Relaxed structures: PtNi5Al6

One point defect at a time was put into PtNi5Al6: Al vacancy (site 2 of 3); Ni vacancy (site 3 of 3). The perfect cell has 48 atoms. Its lattice was held, and the atoms relaxed.

PtNi5Al6 (P4/mmm), relaxed in r2SCAN:
{"group": "P4/mmm", "cell": {"a": 2.876, "c": 17.673}, "sites": [["Al", "2h", 0.5, 0.5, 0.0966], ["Al", "2h", 0.5, 0.5, 0.2579], ["Al", "2h", 0.5, 0.5, 0.4193], ["Ni", "1b", 0, 0, 0.5], ["Ni", "2g", 0, 0, 0.177], ["Ni", "2g", 0, 0, 0.339], ["Pt", "1a", 0, 0, 0]]}

PtNi5Al6 (P4/mmm), relaxed in PBEsol:
{"group": "P4/mmm", "cell": {"a": 2.873, "c": 17.681}, "sites": [["Al", "2h", 0.5, 0.5, 0.0964], ["Al", "2h", 0.5, 0.5, 0.2578], ["Al", "2h", 0.5, 0.5, 0.4193], ["Ni", "1b", 0, 0, 0.5], ["Ni", "2g", 0, 0, 0.1768], ["Ni", "2g", 0, 0, 0.3388], ["Pt", "1a", 0, 0, 0]]}

PtNi5Al6 (P4/mmm), relaxed in r2SCAN+rVV10:
{"group": "P4/mmm", "cell": {"a": 2.87, "c": 17.638}, "sites": [["Al", "2h", 0.5, 0.5, 0.0966], ["Al", "2h", 0.5, 0.5, 0.2579], ["Al", "2h", 0.5, 0.5, 0.4193], ["Ni", "1b", 0, 0, 0.5], ["Ni", "2g", 0, 0, 0.1769], ["Ni", "2g", 0, 0, 0.3389], ["Pt", "1a", 0, 0, 0]]}

A neutral Al vacancy (site 2 of 3) in PtNi5Al6 (P4/mmm), 48-atom cell, relaxed in r2SCAN:
{"group": "I4mm", "cell": {"a": 5.752, "c": 35.347}, "sites": [["Al", "2a", 0, 0, 0.0411], ["Al", "2a", 0, 0, 0.1226], ["Al", "2a", 0, 0, 0.2022], ["Al", "2a", 0, 0, 0.2955], ["Al", "2a", 0, 0, 0.3782], ["Al", "2a", 0, 0, 0.4597], ["Al", "2a", 0, 0, 0.5412], ["Al", "2a", 0, 0, 0.6231], ["Al", "2a", 0, 0, 0.797], ["Al", "2a", 0, 0, 0.878], ["Al", "2a", 0, 0, 0.9596], ["Al", "4b", 0, 0.5, 0.0411], ["Al", "4b", 0, 0.5, 0.1222], ["Al", "4b", 0, 0.5, 0.2022], ["Al", "4b", 0, 0.5, 0.2972], ["Al", "4b", 0, 0.5, 0.3782], ["Al", "4b", 0, 0.5, 0.4597], ["Ni", "8c", 0.249, 0.249, 0.3375], ["Ni", "8c", 0.2497, 0.2497, 0.1626], ["Ni", "8c", 0.2499, 0.2499, 0.9191], ["Ni", "8c", 0.2499, 0.2499, 0.0817], ["Ni", "8c", 0.25, 0.25, 0.0002], ["Pt", "8c", 0.2479, 0.2479, 0.7487]]}

A neutral Al vacancy (site 2 of 3) in PtNi5Al6 (P4/mmm), 48-atom cell, relaxed in PBEsol:
{"group": "I4mm", "cell": {"a": 5.745, "c": 35.361}, "sites": [["Al", "2a", 0, 0, 0.0412], ["Al", "2a", 0, 0, 0.1227], ["Al", "2a", 0, 0, 0.2023], ["Al", "2a", 0, 0, 0.2954], ["Al", "2a", 0, 0, 0.3781], ["Al", "2a", 0, 0, 0.4596], ["Al", "2a", 0, 0, 0.5413], ["Al", "2a", 0, 0, 0.6233], ["Al", "2a", 0, 0, 0.7968], ["Al", "2a", 0, 0, 0.8779], ["Al", "2a", 0, 0, 0.9596], ["Al", "4b", 0, 0.5, 0.0411], ["Al", "4b", 0, 0.5, 0.1223], ["Al", "4b", 0, 0.5, 0.2022], ["Al", "4b", 0, 0.5, 0.2971], ["Al", "4b", 0, 0.5, 0.3781], ["Al", "4b", 0, 0.5, 0.4596], ["Ni", "8c", 0.2489, 0.2489, 0.3374], ["Ni", "8c", 0.2499, 0.2499, 0.919], ["Ni", "8c", 0.2499, 0.2499, 0.1628], ["Ni", "8c", 0.25, 0.25, 0.0002], ["Ni", "8c", 0.25, 0.25, 0.0818], ["Pt", "8c", 0.2478, 0.2478, 0.7486]]}

A neutral Al vacancy (site 2 of 3) in PtNi5Al6 (P4/mmm), 48-atom cell, relaxed in r2SCAN+rVV10:
{"group": "I4mm", "cell": {"a": 5.739, "c": 35.276}, "sites": [["Al", "2a", 0, 0, 0.0411], ["Al", "2a", 0, 0, 0.1227], ["Al", "2a", 0, 0, 0.2022], ["Al", "2a", 0, 0, 0.2954], ["Al", "2a", 0, 0, 0.3782], ["Al", "2a", 0, 0, 0.4597], ["Al", "2a", 0, 0, 0.5412], ["Al", "2a", 0, 0, 0.623], ["Al", "2a", 0, 0, 0.797], ["Al", "2a", 0, 0, 0.878], ["Al", "2a", 0, 0, 0.9596], ["Al", "4b", 0, 0.5, 0.0411], ["Al", "4b", 0, 0.5, 0.1222], ["Al", "4b", 0, 0.5, 0.2022], ["Al", "4b", 0, 0.5, 0.2972], ["Al", "4b", 0, 0.5, 0.3782], ["Al", "4b", 0, 0.5, 0.4596], ["Ni", "8c", 0.2489, 0.2489, 0.3374], ["Ni", "8c", 0.2497, 0.2497, 0.6628], ["Ni", "8c", 0.2498, 0.2498, 0.0818], ["Ni", "8c", 0.2499, 0.2499, 0.9191], ["Ni", "8c", 0.25, 0.25, 0.0002], ["Pt", "8c", 0.2478, 0.2478, 0.7486]]}

A neutral Ni vacancy (site 3 of 3) in PtNi5Al6 (P4/mmm), 48-atom cell, relaxed in r2SCAN:
{"group": "I4/mmm", "cell": {"a": 5.752, "c": 35.347}, "sites": [["Al", "16m", 0.2449, 0.2449, 0.0395], ["Al", "16m", 0.2456, 0.2456, 0.2015], ["Al", "16m", 0.2477, 0.2477, 0.3795], ["Ni", "2b", 0, 0, 0.5], ["Ni", "4c", 0, 0.5, 0], ["Ni", "4e", 0, 0, 0.0818], ["Ni", "4e", 0, 0, 0.1597], ["Ni", "4e", 0, 0, 0.3378], ["Ni", "4e", 0, 0, 0.4207], ["Ni", "8g", 0, 0.5, 0.0795], ["Ni", "8g", 0, 0.5, 0.1608], ["Pt", "4d", 0, 0.5, 0.25], ["Pt", "4e", 0, 0, 0.2538]]}

A neutral Ni vacancy (site 3 of 3) in PtNi5Al6 (P4/mmm), 48-atom cell, relaxed in PBEsol:
{"group": "I4/mmm", "cell": {"a": 5.745, "c": 35.361}, "sites": [["Al", "16m", 0.2446, 0.2446, 0.0395], ["Al", "16m", 0.2453, 0.2453, 0.2015], ["Al", "16m", 0.2474, 0.2474, 0.3795], ["Ni", "2b", 0, 0, 0.5], ["Ni", "4c", 0, 0.5, 0], ["Ni", "4e", 0, 0, 0.082], ["Ni", "4e", 0, 0, 0.1596], ["Ni", "4e", 0, 0, 0.3376], ["Ni", "4e", 0, 0, 0.4208], ["Ni", "8g", 0, 0.5, 0.0795], ["Ni", "8g", 0, 0.5, 0.1609], ["Pt", "4d", 0, 0.5, 0.25], ["Pt", "4e", 0, 0, 0.2539]]}

A neutral Ni vacancy (site 3 of 3) in PtNi5Al6 (P4/mmm), 48-atom cell, relaxed in r2SCAN+rVV10:
{"group": "I4/mmm", "cell": {"a": 5.739, "c": 35.276}, "sites": [["Al", "16m", 0.2447, 0.2447, 0.0395], ["Al", "16m", 0.2458, 0.2458, 0.2015], ["Al", "16m", 0.2476, 0.2476, 0.3795], ["Ni", "2b", 0, 0, 0.5], ["Ni", "4c", 0, 0.5, 0], ["Ni", "4e", 0, 0, 0.0819], ["Ni", "4e", 0, 0, 0.1597], ["Ni", "4e", 0, 0, 0.3378], ["Ni", "4e", 0, 0, 0.4208], ["Ni", "8g", 0, 0.5, 0.0795], ["Ni", "8g", 0, 0.5, 0.1609], ["Pt", "4d", 0, 0.5, 0.25], ["Pt", "4e", 0, 0, 0.2535]]}
